Ti2Pd2InGa (P-6m2)

The starting structure is a calculated one from the Open Quantum Materials Database.

We optimised the atoms and lattice with plane-wave r2SCAN in our DFT code, keeping the symmetry. For comparison we relaxed it with PBEsol (our DFT code).

Computing times, on virtual CPUs of a shared AMD EPYC server
Method | k-points | One run
r2SCAN (our DFT code) | 9×9×6 | 47 s on 1 CPU
PBEsol (our DFT code) | 9×9×6 | 28 s on 1 CPU
OFR2 (VASP) | 9×9×6 | not given
SCAN (GPAW) | 9×9×6 | not given
HSE06 (our DFT code) | 7×7×5 | 44 s on 4 CPUs
One run is the wall time to compute the 6-atom cell from scratch, at fixed geometry with those k-points, plus any analysis of its bands, orbitals and charges, which differs between methods.

The plasma energy is the unscreened one, from the bands' slopes on the Fermi surface, which was sampled on a fine grid of its own, and not on the k-mesh. It is not the plasmon's energy, which is shifted by transitions between bands. Among metals that have been measured, Drude fits to optical data mostly come within 10% of such values for simple and noble metals. They are up to about 40% lower for transition metals and their compounds, and lower still for strongly correlated ones. The mean over directions is a root mean square, and can be far from the value in any one direction: here the values in the basal plane and along c differ by a factor of up to 2.3. The resistivity is only the part that phonons cause in a perfect, ordered crystal, by the Boltzmann equation with harmonic phonons and no thermal expansion. In tests, half of 74 compounds measured 1.1 to 2 times r2SCAN's value, or 1.2 to 2.1 times PBEsol's, in part from their defects. A quarter measured more, carbides often several times as much, and a few about a third less than was computed. With a mean free path under about 3 nm a real metal's resistivity begins to saturate. That is left out, and may be why PBEsol puts titanium's and vanadium's about 25% high. Vanadium's is 60% high in r2SCAN, which makes its coupling too strong. The mean over directions is the inverse of the mean conductivity, and is near a polycrystal's value.

Formation energy (eV/atom): r2SCAN gives −0.558, PBEsol gives −0.563
Volume per atom (Å³): r2SCAN gives 16.20, PBEsol gives 15.85
Resistivity from phonons at 300 K (mean over directions), in μΩ cm: r2SCAN gives 45.2, PBEsol gives 49.9
Drude plasma energy (mean over directions), in eV: r2SCAN gives 4.71, PBEsol gives 4.61

It has no band gap in r2SCAN, and the states at the Fermi level are mainly Ti d. It has none in HSE06 either.

At 0 K, r2SCAN finds no imaginary vibration in a supercell of 162 atoms.

{"space_group": "P-6m2 (No. 187)", "abc_angstrom": [4.534, 4.534, 5.46], "angles": [90, 90, 120], "sites": [["Ti", "2g", 0, 0, 0.2434], ["Ga", "1e", 0.6667, 0.3333, 0], ["Pd", "1c", 0.3333, 0.6667, 0], ["Pd", "1f", 0.6667, 0.3333, 0.5], ["In", "1d", 0.3333, 0.6667, 0.5]]}